Relaxed structures: La3AlC

In La3AlC, one Al atom in 8 was replaced by Sn or Sb. All runs used one cell of 40 atoms, in which the atoms and the lattice relaxed.

Sn substituting for Al in La3AlC (Pm-3m), 1 in 8, relaxed in PBEsol (VASP):
{"group": "Pm-3m", "cell": {"a": 10.268}, "sites": [["Al", "1b", 0.5, 0.5, 0.5], ["Al", "3c", 0, 0.5, 0.5], ["Al", "3d", 0, 0, 0.5], ["C", "8g", 0.2496, 0.2496, 0.2496], ["La", "12i", 0, 0.2512, 0.2512], ["La", "12j", 0.2504, 0.2504, 0.5], ["Sn", "1a", 0, 0, 0]]}

Sb substituting for Al in La3AlC (Pm-3m), 1 in 8, relaxed in PBEsol (VASP):
{"group": "Pm-3m", "cell": {"a": 10.264}, "sites": [["Al", "1b", 0.5, 0.5, 0.5], ["Al", "3c", 0, 0.5, 0.5], ["Al", "3d", 0, 0, 0.5], ["C", "8g", 0.2491, 0.2491, 0.2491], ["La", "12i", 0, 0.2519, 0.2519], ["La", "12j", 0.2506, 0.2506, 0.5], ["Sb", "1a", 0, 0, 0]]}
